Relaxed structures: CaCu11Si

One point defect at a time was put into CaCu11Si: Cu vacancy (next to 8 Cu and 2 Si); Cu vacancy (next to 1 Ca, 12 Cu and 1 Si). The perfect cell has 26 atoms. Its lattice was held, and the atoms relaxed.

CaCu11Si (P-1), relaxed in r2SCAN+D4:
{"group": "P-1", "cell": {"a": 4.724, "b": 6.338, "c": 6.376, "alpha": 82.55, "beta": 69.63, "gamma": 68.13}, "sites": [["Ca", "1a", 0, 0, 0], ["Cu", "1b", 0, 0, 0.5], ["Cu", "1c", 0, 0.5, 0], ["Cu", "1e", 0.5, 0.5, 0], ["Cu", "2i", 0.008, 0.6435, 0.355], ["Cu", "2i", 0.2823, 0.2259, 0.2274], ["Cu", "2i", 0.3478, 0.6432, 0.6451], ["Cu", "2i", 0.4922, 0.2257, 0.7727], ["Si", "1f", 0.5, 0, 0.5]]}

A neutral Cu vacancy (next to 8 Cu and 2 Si) in CaCu11Si (P-1), 26-atom cell, relaxed in r2SCAN:
25
Lattice="2.3722 -5.909 -0.0008 2.5222 0.0001 6.0046 -6.9679 -0.0004 6.0077" pbc="T T T"
Cu 2.379 -3.845 2.128
Cu 0.016 -2.104 2.134
Si -1.036 -5.903 3.048
Si 1.185 -0.006 2.958
Cu 0.133 -3.805 3.871
Cu -2.23 -2.064 3.877
Cu -2.203 -4.561 4.635
Cu 2.493 -4.597 4.578
Cu -4.588 -1.342 4.634
Cu 0.136 -1.318 4.583
Ca 0.167 -5.904 6.03
Cu -3.409 -2.955 6.007
Cu 1.336 -2.954 6.005
Cu 3.701 -2.984 6
Cu -1.029 -2.925 6.01
Ca 2.505 -0.005 5.98
Cu -2.231 -4.567 7.379
Cu 2.535 -4.591 7.427
Cu -4.616 -1.349 7.378
Cu 0.178 -1.312 7.432
Cu -2.208 -2.099 8.143
Cu 0.161 -3.778 8.151
Cu -3.334 0 9.009
Cu -2.089 -3.81 9.875
Cu -4.457 -2.132 9.867

A neutral Cu vacancy (next to 8 Cu and 2 Si) in CaCu11Si (P-1), 26-atom cell, relaxed in PBEsol:
25
Lattice="2.3624 -5.8801 0.0002 2.5145 0.0002 5.9768 -6.9381 -0.0009 5.9763" pbc="T T T"
Cu 2.361 -3.827 2.118
Cu 0.007 -2.091 2.123
Si 1.166 -0.005 2.936
Si -1.016 -5.875 3.04
Cu 0.143 -3.79 3.854
Cu -2.211 -2.053 3.859
Cu 2.483 -4.584 4.569
Cu -2.191 -4.547 4.619
Cu -4.566 -1.327 4.617
Cu 0.137 -1.304 4.572
Ca 2.499 -0.004 5.948
Ca 0.166 -5.876 6.006
Cu 3.688 -2.967 5.972
Cu -3.394 -2.941 5.977
Cu -1.023 -2.913 5.982
Cu 1.333 -2.94 5.977
Cu -2.222 -4.554 7.336
Cu -4.596 -1.334 7.335
Cu 2.528 -4.577 7.382
Cu 0.182 -1.296 7.384
Cu 0.16 -3.76 8.11
Cu -2.197 -2.089 8.101
Cu -3.318 -0.001 8.965
Cu -2.076 -3.792 9.829
Cu -4.433 -2.122 9.82

A neutral Cu vacancy (next to 8 Cu and 2 Si) in CaCu11Si (P-1), 26-atom cell, relaxed in r2SCAN+D4:
25
Lattice="2.3615 -5.8821 -0.0017 2.5084 0.0001 5.976 -6.9386 -0.0003 5.9828" pbc="T T T"
Cu 2.366 -3.83 2.117
Cu 0.015 -2.092 2.125
Si 1.173 -0.007 2.941
Si -1.026 -5.876 3.037
Cu 0.131 -3.79 3.853
Cu -2.22 -2.053 3.86
Cu 2.475 -4.583 4.562
Cu -2.196 -4.546 4.622
Cu -4.569 -1.33 4.621
Cu 0.13 -1.306 4.569
Ca 2.491 -0.005 5.949
Ca 0.164 -5.877 6.004
Cu 3.681 -2.971 5.969
Cu -3.396 -2.941 5.98
Cu -1.026 -2.912 5.984
Cu 1.327 -2.941 5.977
Cu -2.223 -4.553 7.339
Cu -4.597 -1.336 7.338
Cu 2.525 -4.576 7.385
Cu 0.18 -1.299 7.392
Cu 0.161 -3.761 8.116
Cu -2.196 -2.088 8.108
Cu -3.323 0 8.969
Cu -2.088 -3.794 9.829
Cu -4.445 -2.121 9.821

A neutral Cu vacancy (next to 1 Ca, 12 Cu and 1 Si) in CaCu11Si (P-1), 26-atom cell, relaxed in r2SCAN:
25
Lattice="2.3722 -5.909 -0.0008 2.5222 0.0001 6.0046 -6.9679 -0.0004 6.0077" pbc="T T T"
Cu -0.005 -2.096 2.113
Si -1.097 -5.886 3.024
Cu 1.276 -5.875 3.01
Si 1.282 -0.053 3.021
Cu 0.101 -3.796 3.882
Cu -2.228 -2.099 3.876
Cu 2.553 -4.596 4.631
Cu -4.585 -1.353 4.63
Cu 0.159 -1.36 4.629
Cu -2.236 -4.571 4.663
Ca -4.589 -5.886 6.034
Ca 0.148 -5.9 6.009
Cu 1.334 -2.965 5.986
Cu -3.407 -2.935 6.023
Cu -1.045 -2.948 6.03
Cu -4.61 -1.326 7.341
Cu 2.495 -4.553 7.378
Cu -2.239 -4.544 7.424
Cu 0.16 -1.311 7.373
Cu 0.162 -3.791 8.154
Cu -2.169 -2.093 8.152
Cu -3.327 -0.021 9.012
Cu -4.485 -2.217 9.751
Cu -2.086 -3.816 9.891
Cu -3.274 -2.939 11.988

A neutral Cu vacancy (next to 1 Ca, 12 Cu and 1 Si) in CaCu11Si (P-1), 26-atom cell, relaxed in PBEsol:
25
Lattice="2.3624 -5.8801 0.0002 2.5145 0.0002 5.9768 -6.9381 -0.0009 5.9763" pbc="T T T"
Cu -0.004 -2.085 2.102
Si -1.091 -5.858 3.01
Cu 1.274 -5.843 2.994
Si 1.278 -0.048 3.008
Cu 0.108 -3.776 3.866
Cu -2.215 -2.089 3.861
Cu -2.225 -4.558 4.65
Cu 2.544 -4.585 4.627
Cu -4.565 -1.339 4.614
Cu 0.161 -1.343 4.614
Ca -4.57 -5.862 5.999
Ca 0.149 -5.871 5.981
Cu -3.394 -2.922 5.996
Cu -1.039 -2.933 5.999
Cu 1.331 -2.949 5.958
Cu 2.488 -4.537 7.337
Cu -4.59 -1.306 7.294
Cu 0.161 -1.296 7.329
Cu -2.229 -4.53 7.378
Cu 0.161 -3.772 8.111
Cu -2.163 -2.083 8.108
Cu -3.31 -0.021 8.968
Cu -4.463 -2.222 9.692
Cu -2.073 -3.796 9.847
Cu -3.256 -2.924 11.933

A neutral Cu vacancy (next to 1 Ca, 12 Cu and 1 Si) in CaCu11Si (P-1), 26-atom cell, relaxed in r2SCAN+D4:
25
Lattice="2.3615 -5.8821 -0.0017 2.5084 0.0001 5.976 -6.9386 -0.0003 5.9828" pbc="T T T"
Cu -0.002 -2.086 2.104
Si -1.093 -5.859 3.011
Cu 1.271 -5.844 2.993
Si 1.274 -0.049 3.006
Cu 0.099 -3.778 3.863
Cu -2.222 -2.088 3.86
Cu 2.538 -4.581 4.616
Cu -4.568 -1.342 4.617
Cu 0.156 -1.348 4.612
Cu -2.229 -4.556 4.65
Ca -4.571 -5.86 6.007
Ca 0.145 -5.872 5.982
Cu 1.326 -2.951 5.957
Cu -3.396 -2.923 6
Cu -1.043 -2.934 6.002
Cu 2.484 -4.537 7.338
Cu -4.59 -1.313 7.303
Cu 0.158 -1.3 7.332
Cu -2.233 -4.527 7.385
Cu 0.161 -3.773 8.117
Cu -2.161 -2.083 8.116
Cu -3.316 -0.021 8.972
Cu -4.471 -2.218 9.697
Cu -2.082 -3.798 9.847
Cu -3.262 -2.927 11.938
